Relaxed structures: Mg2PdGa3

In Mg2PdGa3, every Pd atom was replaced by Ni, Cu or Au. Each began in the structure of Mg2PdGa3, and the atoms and the lattice relaxed within its symmetry.

Mg2PdGa3 (Pmm2), relaxed in PBEsol:
{"group": "Pmm2", "cell": {"a": 3.121, "b": 4.378, "c": 7.538}, "sites": [["Ga", "1c", 0.5, 0, 0.6439], ["Ga", "1d", 0.5, 0.5, 0.1452], ["Ga", "1d", 0.5, 0.5, 0.8107], ["Mg", "1a", 0, 0, 0], ["Mg", "1b", 0, 0.5, 0.4596], ["Pd", "1c", 0.5, 0, 0.3117]]}

Mg2PdGa3 (Pmm2), relaxed in r2SCAN+rVV10:
{"group": "Pmm2", "cell": {"a": 3.128, "b": 4.362, "c": 7.536}, "sites": [["Ga", "1c", 0.5, 0, 0.6443], ["Ga", "1d", 0.5, 0.5, 0.1447], ["Ga", "1d", 0.5, 0.5, 0.811], ["Mg", "1a", 0, 0, 0.9992], ["Mg", "1b", 0, 0.5, 0.4598], ["Pd", "1c", 0.5, 0, 0.3121]]}

Mg2PdGa3 (Pmm2), relaxed in HSE06:
{"group": "Pmm2", "cell": {"a": 3.104, "b": 4.447, "c": 7.653}, "sites": [["Ga", "1c", 0.5, 0, 0.6407], ["Ga", "1d", 0.5, 0.5, 0.1455], ["Ga", "1d", 0.5, 0.5, 0.81], ["Mg", "1a", 0, 0, 0.0071], ["Mg", "1b", 0, 0.5, 0.4554], ["Pd", "1c", 0.5, 0, 0.3124]]}

Mg2PdGa3 (Pmm2), relaxed in HSE12+SOC:
{"group": "Pmm2", "cell": {"a": 3.098, "b": 4.442, "c": 7.644}, "sites": [["Ga", "1c", 0.5, 0, 0.6409], ["Ga", "1d", 0.5, 0.5, 0.1453], ["Ga", "1d", 0.5, 0.5, 0.81], ["Mg", "1a", 0, 0, 0.0071], ["Mg", "1b", 0, 0.5, 0.4553], ["Pd", "1c", 0.5, 0, 0.3126]]}

Mg2NiGa3 (Pmm2), unstable to distortion according to a learned potential, relaxed in PBEsol:
{"group": "Pmm2", "cell": {"a": 3.121, "b": 4.249, "c": 7.405}, "sites": [["Ga", "1c", 0.5, 0, 0.6295], ["Ga", "1d", 0.5, 0.5, 0.1555], ["Ga", "1d", 0.5, 0.5, 0.8125], ["Mg", "1a", 0, 0, 0.006], ["Mg", "1b", 0, 0.5, 0.4591], ["Ni", "1c", 0.5, 0, 0.3084]]}

Mg2NiGa3 (Pmm2), unstable to distortion according to a learned potential, relaxed in r2SCAN+rVV10:
{"group": "Pmm2", "cell": {"a": 3.142, "b": 4.203, "c": 7.425}, "sites": [["Ga", "1c", 0.5, 0, 0.6286], ["Ga", "1d", 0.5, 0.5, 0.155], ["Ga", "1d", 0.5, 0.5, 0.8138], ["Mg", "1a", 0, 0, 0.0071], ["Mg", "1b", 0, 0.5, 0.4575], ["Ni", "1c", 0.5, 0, 0.3091]]}

Mg2NiGa3 (Pmm2), unstable to distortion according to a learned potential, relaxed in HSE06:
{"group": "Pmm2", "cell": {"a": 3.243, "b": 4.193, "c": 7.511}, "sites": [["Ga", "1c", 0.5, 0, 0.6258], ["Ga", "1d", 0.5, 0.5, 0.1546], ["Ga", "1d", 0.5, 0.5, 0.8127], ["Mg", "1a", 0, 0, 0.015], ["Mg", "1b", 0, 0.5, 0.4533], ["Ni", "1c", 0.5, 0, 0.3098]]}

Mg2NiGa3 (Pmm2), unstable to distortion according to a learned potential, relaxed in HSE12+SOC:
{"group": "Pmm2", "cell": {"a": 3.233, "b": 4.189, "c": 7.505}, "sites": [["Ga", "1c", 0.5, 0, 0.6259], ["Ga", "1d", 0.5, 0.5, 0.1543], ["Ga", "1d", 0.5, 0.5, 0.8125], ["Mg", "1a", 0, 0, 0.0152], ["Mg", "1b", 0, 0.5, 0.4532], ["Ni", "1c", 0.5, 0, 0.31]]}

Mg2CuGa3 (Pmm2), unstable to distortion according to a learned potential, relaxed in PBEsol (doubtful: the k-mesh, or the interpolation on it, may be too coarse):
{"group": "Pmm2", "cell": {"a": 3.13, "b": 4.312, "c": 7.49}, "sites": [["Cu", "1c", 0.5, 0, 0.3101], ["Ga", "1c", 0.5, 0, 0.6348], ["Ga", "1d", 0.5, 0.5, 0.1518], ["Ga", "1d", 0.5, 0.5, 0.8123], ["Mg", "1a", 0, 0, 0.9987], ["Mg", "1b", 0, 0.5, 0.4634]]}

Mg2CuGa3 (Pmm2), unstable to distortion according to a learned potential, relaxed in r2SCAN+rVV10 (doubtful: the k-mesh, or the interpolation on it, may be too coarse):
{"group": "Pmm2", "cell": {"a": 3.142, "b": 4.303, "c": 7.445}, "sites": [["Cu", "1c", 0.5, 0, 0.31], ["Ga", "1c", 0.5, 0, 0.6354], ["Ga", "1d", 0.5, 0.5, 0.1518], ["Ga", "1d", 0.5, 0.5, 0.8121], ["Mg", "1a", 0, 0, 0.9978], ["Mg", "1b", 0, 0.5, 0.464]]}

Mg2CuGa3 (Pmm2), unstable to distortion according to a learned potential, relaxed in HSE06:
{"group": "Pmm2", "cell": {"a": 3.251, "b": 4.363, "c": 7.429}, "sites": [["Cu", "1c", 0.5, 0, 0.3092], ["Ga", "1c", 0.5, 0, 0.6378], ["Ga", "1d", 0.5, 0.5, 0.1515], ["Ga", "1d", 0.5, 0.5, 0.8111], ["Mg", "1a", 0, 0, 0.9955], ["Mg", "1b", 0, 0.5, 0.4661]]}

Mg2CuGa3 (Pmm2), unstable to distortion according to a learned potential, relaxed in HSE12+SOC:
{"group": "Pmm2", "cell": {"a": 3.25, "b": 4.349, "c": 7.432}, "sites": [["Cu", "1c", 0.5, 0, 0.3095], ["Ga", "1c", 0.5, 0, 0.6378], ["Ga", "1d", 0.5, 0.5, 0.1511], ["Ga", "1d", 0.5, 0.5, 0.8114], ["Mg", "1a", 0, 0, 0.9956], ["Mg", "1b", 0, 0.5, 0.4658]]}

Mg2AuGa3 (Pmm2), unstable to distortion according to a learned potential, relaxed in PBEsol:
{"group": "Pmm2", "cell": {"a": 3.173, "b": 4.41, "c": 7.691}, "sites": [["Au", "1c", 0.5, 0, 0.3152], ["Ga", "1c", 0.5, 0, 0.6492], ["Ga", "1d", 0.5, 0.5, 0.1384], ["Ga", "1d", 0.5, 0.5, 0.8102], ["Mg", "1a", 0, 0, 0.9967], ["Mg", "1b", 0, 0.5, 0.4614]]}

Mg2AuGa3 (Pmm2), unstable to distortion according to a learned potential, relaxed in r2SCAN+rVV10:
{"group": "Pmm2", "cell": {"a": 3.309, "b": 4.369, "c": 7.503}, "sites": [["Au", "1c", 0.5, 0, 0.3139], ["Ga", "1c", 0.5, 0, 0.6511], ["Ga", "1d", 0.5, 0.5, 0.1391], ["Ga", "1d", 0.5, 0.5, 0.8093], ["Mg", "1a", 0, 0, 0.9971], ["Mg", "1b", 0, 0.5, 0.4606]]}

Mg2AuGa3 (Pmm2), unstable to distortion according to a learned potential, relaxed in HSE06:
{"group": "Pmm2", "cell": {"a": 3.324, "b": 4.452, "c": 7.525}, "sites": [["Au", "1c", 0.5, 0, 0.3124], ["Ga", "1c", 0.5, 0, 0.6515], ["Ga", "1d", 0.5, 0.5, 0.1406], ["Ga", "1d", 0.5, 0.5, 0.8084], ["Mg", "1a", 0, 0, 0.9954], ["Mg", "1b", 0, 0.5, 0.4628]]}

Mg2AuGa3 (Pmm2), unstable to distortion according to a learned potential, relaxed in HSE12+SOC:
{"group": "Pmm2", "cell": {"a": 3.317, "b": 4.441, "c": 7.506}, "sites": [["Au", "1c", 0.5, 0, 0.3123], ["Ga", "1c", 0.5, 0, 0.6513], ["Ga", "1d", 0.5, 0.5, 0.1408], ["Ga", "1d", 0.5, 0.5, 0.8084], ["Mg", "1a", 0, 0, 0.9962], ["Mg", "1b", 0, 0.5, 0.4622]]}

Mg2NiGa3 (Pmm2), held on the lattice of Mg2PdGa3, relaxed in r2SCAN:
{"group": "Pmm2", "cell": {"a": 3.15, "b": 4.374, "c": 7.555}, "sites": [["Ga", "1c", 0.5, 0, 0.6285], ["Ga", "1d", 0.5, 0.5, 0.1559], ["Ga", "1d", 0.5, 0.5, 0.8111], ["Mg", "1a", 0, 0, 0.009], ["Mg", "1b", 0, 0.5, 0.4587], ["Ni", "1c", 0.5, 0, 0.308]]}

Mg2NiGa3 (Pmm2), held on the lattice of Mg2PdGa3, relaxed in PBEsol:
{"group": "Pmm2", "cell": {"a": 3.121, "b": 4.378, "c": 7.537}, "sites": [["Ga", "1c", 0.5, 0, 0.6285], ["Ga", "1d", 0.5, 0.5, 0.1562], ["Ga", "1d", 0.5, 0.5, 0.8109], ["Mg", "1a", 0, 0, 0.0086], ["Mg", "1b", 0, 0.5, 0.4591], ["Ni", "1c", 0.5, 0, 0.3077]]}

Mg2NiGa3 (Pmm2), held on the lattice of Mg2PdGa3, relaxed in r2SCAN+rVV10:
{"group": "Pmm2", "cell": {"a": 3.128, "b": 4.362, "c": 7.536}, "sites": [["Ga", "1c", 0.5, 0, 0.6289], ["Ga", "1d", 0.5, 0.5, 0.1559], ["Ga", "1d", 0.5, 0.5, 0.8113], ["Mg", "1a", 0, 0, 0.0078], ["Mg", "1b", 0, 0.5, 0.4592], ["Ni", "1c", 0.5, 0, 0.3081]]}

Mg2NiGa3 (Pmm2), held on the lattice of Mg2PdGa3, relaxed in HSE06:
{"group": "Pmm2", "cell": {"a": 3.104, "b": 4.446, "c": 7.652}, "sites": [["Ga", "1c", 0.5, 0, 0.6255], ["Ga", "1d", 0.5, 0.5, 0.155], ["Ga", "1d", 0.5, 0.5, 0.81], ["Mg", "1a", 0, 0, 0.0168], ["Mg", "1b", 0, 0.5, 0.4551], ["Ni", "1c", 0.5, 0, 0.3086]]}

Mg2NiGa3 (Pmm2), held on the lattice of Mg2PdGa3, relaxed in HSE12+SOC:
{"group": "Pmm2", "cell": {"a": 3.098, "b": 4.442, "c": 7.644}, "sites": [["Ga", "1c", 0.5, 0, 0.6256], ["Ga", "1d", 0.5, 0.5, 0.1544], ["Ga", "1d", 0.5, 0.5, 0.81], ["Mg", "1a", 0, 0, 0.0175], ["Mg", "1b", 0, 0.5, 0.4547], ["Ni", "1c", 0.5, 0, 0.3088]]}
